Relaxed structures: Si3C2Ge

Films of Si3C2Ge with (110) faces were cut to different thicknesses. Each has the bulk's composition, and bare surfaces. Indices refer to the conventional cell of the ordered crystal (C2221). On the cubic axes of the simpler crystal in which C and Ge aren't told apart, (110) is of the type {310}. The in-plane lattice was held at the bulk's, and all atoms relaxed.

The (110) surface of Si3C2Ge (C2221), 4.5 Å film, relaxed in PBEsol (GPAW):
12
Lattice="4.7549 0 0 0 7.4083 0 0 0 16.7456" pbc="T T F"
Ge 0.74 6.578 6.558
Si 4.555 1.413 7.313
Si 2.778 3.048 7.252
C 1.122 2.623 7.976
Si 2.802 6.264 7.983
C 3.456 4.502 8.103
C 1.079 6.009 8.642
C 3.499 0.479 8.77
Si 0.424 4.246 8.762
Si 2.177 1.689 9.432
Si 0.401 0.054 9.493
Ge 3.118 3.933 10.188

The (110) surface of Si3C2Ge (C2221), 9.1 Å film, relaxed in PBEsol (GPAW):
24
Lattice="4.7549 0 0 0 7.4083 0 0 0 21.2816" pbc="T T F"
Ge 0.518 6.428 6.256
Si 2.924 3.229 7.086
Si 4.603 1.324 7.318
C 3.667 4.909 7.513
C 1.235 2.708 7.871
Si 2.411 6.278 8.083
C 3.526 0.351 8.689
Si 0.307 4.277 8.672
Si 2.377 1.782 9.162
C 1.218 5.723 9.557
Si 4.555 6.955 10.138
Ge 3.566 3.458 10.237
Ge 1.188 1.195 11.044
Si 2.178 5.106 11.144
C 3.596 6.339 11.725
Si 4.754 2.871 12.12
Si 2.684 0.376 12.61
C 1.149 4.302 12.592
Si 0.034 5.784 13.198
C 3.613 1.945 13.41
C 1.29 7.152 13.768
Si 2.225 3.329 13.964
Si 0.546 1.424 14.196
Ge 2.896 5.633 15.026

The (110) surface of Si3C2Ge (C2221), 13.6 Å film, relaxed in PBEsol (GPAW):
36
Lattice="4.7549 0 0 0 7.4083 0 0 0 25.8177" pbc="T T F"
Ge 0.525 6.485 6.23
Si 2.933 3.234 7.11
Si 4.612 1.343 7.335
C 3.656 4.917 7.503
C 1.249 2.716 7.891
Si 2.4 6.306 8.055
C 3.511 0.367 8.691
Si 0.311 4.292 8.659
Si 2.38 1.796 9.209
C 1.206 5.753 9.533
Si 4.528 6.972 10.141
Ge 3.607 3.474 10.245
Ge 1.149 1.18 11.052
Si 2.212 5.125 11.067
C 3.577 6.375 11.785
Si 4.743 2.836 12.128
C 1.195 4.305 12.485
Si 2.566 0.39 12.691
Si 0.189 5.814 13.127
C 3.572 1.899 13.333
Si 2.366 3.368 13.69
C 1.199 7.238 14.033
Si 4.589 1.079 14.75
Ge 3.526 5.024 14.766
Ge 1.23 2.73 15.573
Si 2.151 6.64 15.676
C 3.583 0.451 16.284
Si 0.002 4.408 16.609
C 1.134 5.837 17.127
Si 2.689 1.912 17.159
Si 0.022 7.306 17.763
C 3.626 3.488 17.926
C 1.279 1.287 18.314
Si 2.234 4.861 18.482
Si 0.555 2.97 18.708
Ge 2.902 7.127 19.588
